Relaxed structures: Mg4SnSiO8

One point defect at a time was put into Mg4SnSiO8: O vacancy (next to 3 Mg and 1 Sn); Si-on-Mg antisite (4-fold site); Si interstitial. The perfect cell has 28 atoms. Its lattice was held, and the atoms relaxed.

Mg4SnSiO8 (C2/m), relaxed in HSE06:
{"group": "C2/m", "cell": {"a": 10.29, "b": 5.903, "c": 5.947, "beta": 125.18}, "sites": [["Mg", "4f", 0.25, 0.25, 0.5], ["Mg", "4i", 0.1389, 0, 0.8828], ["O", "4i", 0.2114, 0.5, 0.7046], ["O", "4i", 0.2353, 0.5, 0.2588], ["O", "8j", 0.001, 0.279, 0.2739], ["Si", "2d", 0, 0.5, 0.5], ["Sn", "2b", 0, 0.5, 0]]}

Mg4SnSiO8 (C2/m), relaxed in r2SCAN:
{"group": "C2/m", "cell": {"a": 10.291, "b": 5.909, "c": 5.959, "beta": 125.2}, "sites": [["Mg", "4f", 0.25, 0.25, 0.5], ["Mg", "4i", 0.1385, 0, 0.8831], ["O", "4i", 0.2119, 0.5, 0.7048], ["O", "4i", 0.2361, 0.5, 0.2595], ["O", "8j", 0.0011, 0.2785, 0.2744], ["Si", "2d", 0, 0.5, 0.5], ["Sn", "2b", 0, 0.5, 0]]}

A neutral O vacancy (next to 3 Mg and 1 Sn) in Mg4SnSiO8 (C2/m), 28-atom cell, relaxed in HSE06:
27
Lattice="0 -5.9035 0 -5.1559 2.9517 -0.0415 -3.3514 0 -9.7284" pbc="T T T"
Mg -5.912 -4.426 -9.748
Mg -5.912 -1.477 -9.748
O -6.786 0 -8.735
O -4.234 -4.256 -8.396
O -6.462 -2.952 -8.359
O -4.234 -1.648 -8.396
Mg -3.235 0 -7.796
Si -5.011 -2.952 -7.291
Mg -6.796 0 -6.829
O -5.727 -1.613 -6.261
O -5.727 1.613 -6.261
O -3.576 -2.952 -6.183
Sn -1.885 0 -5.068
Mg -4.328 -4.351 -4.775
Mg -4.328 -1.553 -4.775
O -5.379 -2.952 -3.91
O -4.866 0 -3.577
O -2.717 -4.577 -3.518
O -2.717 -1.326 -3.518
Mg -1.655 -2.952 -2.948
Si -3.405 0 -2.47
Mg -5.261 -2.952 -1.994
O -4.219 -1.31 -1.364
O -2.01 0 -1.374
O -4.219 1.31 -1.364
O -1.68 -2.952 -1.028
Sn -5.128 0 -0.053

A neutral O vacancy (next to 3 Mg and 1 Sn) in Mg4SnSiO8 (C2/m), 28-atom cell, relaxed in PBEsol:
27
Lattice="0 -5.9199 0 -5.1741 2.96 -0.0365 -3.3536 0 -9.7607" pbc="T T T"
Mg -5.924 -4.438 -9.776
Mg -5.924 -1.482 -9.776
O -6.796 0 -8.757
O -4.246 -4.272 -8.42
O -6.481 -2.96 -8.386
O -4.246 -1.648 -8.42
Mg -3.239 0 -7.823
Si -5.023 -2.96 -7.313
Mg -6.817 0 -6.843
O -5.734 -1.61 -6.283
O -5.734 1.61 -6.283
O -3.579 -2.96 -6.196
Sn -1.89 0 -5.089
Mg -4.339 -4.362 -4.787
Mg -4.339 -1.558 -4.787
O -5.396 -2.96 -3.916
O -4.88 0 -3.59
O -2.725 -4.584 -3.524
O -2.725 -1.336 -3.524
Mg -1.652 -2.96 -2.962
Si -3.413 0 -2.475
Mg -5.281 -2.96 -1.993
O -4.228 -1.319 -1.368
O -2.012 0 -1.371
O -4.228 1.319 -1.368
O -1.692 -2.96 -1.034
Sn -5.146 0 -0.049

A neutral O vacancy (next to 3 Mg and 1 Sn) in Mg4SnSiO8 (C2/m), 28-atom cell, relaxed in r2SCAN:
27
Lattice="0 -5.9089 0 -5.1616 2.9544 -0.0356 -3.3439 0 -9.7328" pbc="T T T"
Mg -5.907 -4.43 -9.749
Mg -5.907 -1.479 -9.749
O -6.779 0 -8.729
O -4.232 -4.262 -8.399
O -6.462 -2.954 -8.364
O -4.232 -1.647 -8.399
Mg -3.23 0 -7.808
Si -5.009 -2.954 -7.291
Mg -6.794 0 -6.821
O -5.723 -1.612 -6.262
O -5.723 1.612 -6.262
O -3.57 -2.954 -6.179
Sn -1.889 0 -5.077
Mg -4.329 -4.353 -4.771
Mg -4.329 -1.555 -4.771
O -5.383 -2.954 -3.905
O -4.87 0 -3.577
O -2.717 -4.579 -3.515
O -2.717 -1.33 -3.515
Mg -1.653 -2.954 -2.953
Si -3.403 0 -2.468
Mg -5.264 -2.954 -1.986
O -4.218 -1.314 -1.36
O -2.006 0 -1.368
O -4.218 1.314 -1.36
O -1.685 -2.954 -1.032
Sn -5.133 0 -0.048

A neutral Si-on-Mg antisite (4-fold site) in Mg4SnSiO8 (C2/m), 28-atom cell, relaxed in HSE06:
28
Lattice="0 -5.9035 0 -5.1559 2.9517 -0.0415 -3.3514 0 -9.7284" pbc="T T T"
Sn -3.35 -2.952 -9.717
O -4.338 -4.265 -8.487
O -6.558 -2.952 -8.484
O -4.338 -1.639 -8.487
O -6.912 0 -8.334
Mg -3.331 0 -7.848
Si -5.147 -2.952 -7.42
Si -7.055 0 -6.551
O -3.637 -2.952 -6.405
O -5.801 -1.721 -6.331
O -5.801 1.721 -6.331
O -3.349 0 -5.926
Sn -6.807 -2.952 -4.939
Mg -4.244 -1.452 -4.885
Mg -4.244 1.452 -4.885
O -5.111 -2.952 -3.883
O -2.622 -4.643 -3.508
O -2.622 -1.261 -3.508
O -4.801 0 -3.488
Mg -1.613 -2.952 -3.07
Si -3.377 0 -2.449
Mg -5.213 -2.952 -1.942
O -4.177 -1.302 -1.282
O -1.998 0 -1.299
O -4.177 1.302 -1.282
O -1.659 -2.952 -1.103
Mg -2.572 -4.406 -0.035
Mg -2.572 -1.498 -0.035

A neutral Si-on-Mg antisite (4-fold site) in Mg4SnSiO8 (C2/m), 28-atom cell, relaxed in PBEsol:
28
Lattice="0 -5.9199 0 -5.1741 2.96 -0.0365 -3.3536 0 -9.7607" pbc="T T T"
Sn -3.352 -2.96 -9.753
O -4.344 -4.282 -8.506
O -6.572 -2.96 -8.511
O -4.344 -1.638 -8.506
O -6.911 0 -8.368
Mg -3.322 0 -7.876
Si -5.151 -2.96 -7.448
Si -7.046 0 -6.569
O -3.636 -2.96 -6.407
O -5.821 -1.71 -6.353
O -5.821 1.71 -6.353
O -3.366 0 -5.948
Sn -6.833 -2.96 -4.946
Mg -4.254 -1.458 -4.898
Mg -4.254 1.458 -4.898
O -5.122 -2.96 -3.89
O -2.635 -4.648 -3.515
O -2.635 -1.272 -3.515
O -4.821 0 -3.502
Mg -1.613 -2.96 -3.077
Si -3.393 0 -2.453
Mg -5.24 -2.96 -1.942
O -4.19 -1.312 -1.292
O -2.004 0 -1.298
O -4.19 1.312 -1.292
O -1.673 -2.96 -1.105
Mg -2.584 -4.423 -0.029
Mg -2.584 -1.497 -0.029

A neutral Si-on-Mg antisite (4-fold site) in Mg4SnSiO8 (C2/m), 28-atom cell, relaxed in r2SCAN:
28
Lattice="0 -5.9089 0 -5.1616 2.9544 -0.0356 -3.3439 0 -9.7328" pbc="T T T"
Sn -3.342 -2.954 -9.723
O -4.333 -4.271 -8.487
O -6.557 -2.954 -8.486
O -4.333 -1.638 -8.487
O -6.9 0 -8.33
Mg -3.325 0 -7.856
Si -5.142 -2.954 -7.424
Si -7.045 0 -6.542
O -3.63 -2.954 -6.399
O -5.799 -1.719 -6.332
O -5.799 1.719 -6.332
O -3.351 0 -5.932
Sn -6.811 -2.954 -4.933
Mg -4.243 -1.454 -4.885
Mg -4.243 1.454 -4.885
O -5.108 -2.954 -3.877
O -2.625 -4.645 -3.506
O -2.625 -1.264 -3.506
O -4.806 0 -3.489
Mg -1.613 -2.954 -3.076
Si -3.38 0 -2.448
Mg -5.218 -2.954 -1.933
O -4.18 -1.307 -1.28
O -1.997 0 -1.294
O -4.18 1.307 -1.28
O -1.666 -2.954 -1.106
Mg -2.576 -4.411 -0.032
Mg -2.576 -1.498 -0.032

A neutral Si interstitial in Mg4SnSiO8 (C2/m), 28-atom cell, relaxed in HSE06:
29
Lattice="0 -5.9035 0 -5.1559 2.9517 -0.0415 -3.3514 0 -9.7284" pbc="T T T"
Si -8.369 -1.198 -9.64
Mg -5.928 1.136 -9.64
Mg -5.844 -1.974 -9.466
O -7.073 -0.409 -8.852
O -6.439 -3.383 -8.257
O -4.209 -4.475 -8.178
O -4.411 -1.831 -8.11
Mg -3.239 -0.308 -7.736
Si -4.96 -3.148 -7.221
Mg -6.875 -0.162 -6.816
O -5.864 -1.765 -6.152
O -3.587 -3.048 -6.113
O -5.781 1.496 -6.082
O -3.258 -0.052 -5.879
Mg -4.214 -1.458 -5.005
Mg -4.166 1.407 -4.887
Sn -6.724 2.861 -4.878
O -2.492 -4.464 -3.694
O -5.024 -2.804 -3.739
O -2.59 -1.25 -3.57
O -4.716 0.066 -3.505
Mg -3.309 -2.837 -2.712
Mg -5.866 -1.245 -2.586
Si -3.302 0.089 -2.525
O -1.838 0.277 -1.697
O -3.764 1.538 -1.551
O -3.915 -1.231 -1.487
O -1.13 -3.456 -0.696
Sn -0.396 -0.841 -0.741

A neutral Si interstitial in Mg4SnSiO8 (C2/m), 28-atom cell, relaxed in PBEsol:
29
Lattice="0 -5.9199 0 -5.1741 2.96 -0.0365 -3.3536 0 -9.7607" pbc="T T T"
Si -8.403 -1.2 -9.651
Mg -5.933 1.136 -9.658
Mg -5.909 -1.972 -9.519
O -7.102 -0.381 -8.872
O -6.465 -3.385 -8.28
O -4.236 -4.476 -8.199
O -4.448 -1.805 -8.165
Mg -3.246 -0.298 -7.767
Si -4.984 -3.131 -7.246
Mg -6.889 -0.151 -6.837
O -5.874 -1.768 -6.18
O -3.594 -3.035 -6.145
O -5.792 1.493 -6.102
O -3.27 -0.038 -5.9
Mg -4.225 -1.452 -5.012
Mg -4.171 1.424 -4.897
Sn -6.74 2.862 -4.892
O -2.48 -4.48 -3.699
O -5.023 -2.821 -3.749
O -2.589 -1.266 -3.58
O -4.725 0.06 -3.513
Mg -3.301 -2.857 -2.709
Mg -5.87 -1.273 -2.582
Si -3.302 0.076 -2.529
O -1.834 0.254 -1.678
O -3.745 1.53 -1.552
O -3.919 -1.258 -1.486
O -1.139 -3.452 -0.708
Sn -0.384 -0.897 -0.73

A neutral Si interstitial in Mg4SnSiO8 (C2/m), 28-atom cell, relaxed in r2SCAN:
29
Lattice="0 -5.9089 0 -5.1616 2.9544 -0.0356 -3.3439 0 -9.7328" pbc="T T T"
Si -8.374 -1.206 -9.624
Mg -5.922 1.135 -9.635
Mg -5.863 -1.973 -9.478
O -7.076 -0.398 -8.848
O -6.442 -3.383 -8.257
O -4.214 -4.476 -8.172
O -4.419 -1.823 -8.124
Mg -3.237 -0.307 -7.745
Si -4.961 -3.141 -7.223
Mg -6.871 -0.152 -6.808
O -5.86 -1.761 -6.154
O -3.583 -3.041 -6.117
O -5.779 1.497 -6.078
O -3.26 -0.044 -5.885
Mg -4.209 -1.455 -5.002
Mg -4.163 1.415 -4.884
Sn -6.726 2.867 -4.875
O -2.48 -4.457 -3.698
O -5.017 -2.809 -3.735
O -2.587 -1.256 -3.574
O -4.715 0.065 -3.502
Mg -3.298 -2.847 -2.709
Mg -5.864 -1.254 -2.581
Si -3.303 0.079 -2.518
O -1.837 0.271 -1.695
O -3.911 -1.247 -1.484
O -3.755 1.534 -1.547
O -1.131 -3.464 -0.695
Sn -0.397 -0.868 -0.745
